Relaxed structures: LaNi3Cu2

In LaNi3Cu2, one Cu atom in 12 was replaced by Mn or Co. All runs used one cell of 36 atoms, in which the atoms and the lattice relaxed.

LaNi3Cu2 (P6/mmm), relaxed in HSE06:
{"group": "P6/mmm", "cell": {"a": 5.077, "c": 3.939}, "sites": [["Cu", "2c", "1/3", "2/3", 0], ["La", "1a", 0, 0, 0], ["Ni", "3g", 0, 0.5, 0.5]]}

Mn substituting for Cu in LaNi3Cu2 (P6/mmm), 1 in 12, spin-polarized, relaxed in r2SCAN:
{"group": "R32", "cell": {"a": 8.771, "c": 23.59}, "sites": [["Cu", "3b", 0, 0, 0.5], ["Cu", "6c", 0, 0, 0.1671], ["Cu", "6c", 0, 0, 0.3332], ["Cu", "9d", 0, 0.3267, 0], ["Cu", "9e", 0, 0.3317, 0.5], ["La", "9d", 0, 0.6571, 0], ["La", "9e", 0, 0.6663, 0.5], ["Mn", "3a", 0, 0, 0], ["Ni", "18f", 0, 0.1672, 0.0837], ["Ni", "18f", 0.001, 0.1673, 0.5835], ["Ni", "18f", 0.001, 0.1679, 0.7499]]}

Mn substituting for Cu in LaNi3Cu2 (P6/mmm), 1 in 12, spin-polarized, relaxed in PBEsol:
{"group": "R32", "cell": {"a": 8.694, "c": 23.451}, "sites": [["Cu", "3a", 0, 0, 0], ["Cu", "6c", 0, 0, 0.1667], ["Cu", "6c", 0, 0, 0.3331], ["Cu", "9d", 0, 0.3328, 0], ["Cu", "9e", 0, 0.3284, 0.5], ["La", "9d", 0, 0.6666, 0], ["La", "9e", 0, 0.6595, 0.5], ["Mn", "3b", 0, 0, 0.5], ["Ni", "18f", 0.0002, 0.1663, 0.4169], ["Ni", "18f", 0.0009, 0.1675, 0.0834], ["Ni", "18f", 0.0012, 0.1678, 0.25]]}

Mn substituting for Cu in LaNi3Cu2 (P6/mmm), 1 in 12, spin-polarized, relaxed in HSE06 (doubtful):
{"group": "R32", "cell": {"a": 8.853, "c": 23.78}, "sites": [["Cu", "3a", 0, 0, 0], ["Cu", "6c", 0, 0, 0.1666], ["Cu", "6c", 0, 0, 0.3326], ["Cu", "9d", 0, 0.3326, 0], ["Cu", "9e", 0, 0.3279, 0.5], ["La", "9d", 0, 0.6674, 0], ["La", "9e", 0, 0.6548, 0.5], ["Mn", "3b", 0, 0, 0.5], ["Ni", "18f", 0.0005, 0.1677, 0.4167], ["Ni", "18f", 0.0029, 0.1683, 0.7501], ["Ni", "18f", 0.0033, 0.1684, 0.9167]]}

Co substituting for Cu in LaNi3Cu2 (P6/mmm), 1 in 12, spin-polarized, relaxed in r2SCAN:
{"group": "R32", "cell": {"a": 8.736, "c": 23.598}, "sites": [["Co", "3a", 0, 0, 0], ["Cu", "3b", 0, 0, 0.5], ["Cu", "6c", 0, 0, 0.1665], ["Cu", "6c", 0, 0, 0.3333], ["Cu", "9d", 0, 0.3337, 0], ["Cu", "9e", 0, 0.3334, 0.5], ["La", "9d", 0, 0.6675, 0], ["La", "9e", 0, 0.6666, 0.5], ["Ni", "18f", 0.0001, 0.1658, 0.0827], ["Ni", "18f", 0.0004, 0.1671, 0.5833], ["Ni", "18f", 0.0007, 0.1672, 0.7502]]}

Co substituting for Cu in LaNi3Cu2 (P6/mmm), 1 in 12, spin-polarized, relaxed in PBEsol:
{"group": "R32", "cell": {"a": 8.656, "c": 23.487}, "sites": [["Co", "3a", 0, 0, 0], ["Cu", "3b", 0, 0, 0.5], ["Cu", "6c", 0, 0, 0.1662], ["Cu", "6c", 0, 0, 0.3333], ["Cu", "9d", 0, 0.337, 0], ["Cu", "9e", 0, 0.3341, 0.5], ["La", "9d", 0, 0.6715, 0], ["La", "9e", 0, 0.6668, 0.5], ["Ni", "18f", 0, 0.1667, 0.4169], ["Ni", "18f", 0.0001, 0.1666, 0.7502], ["Ni", "18f", 0.0003, 0.1659, 0.9177]]}
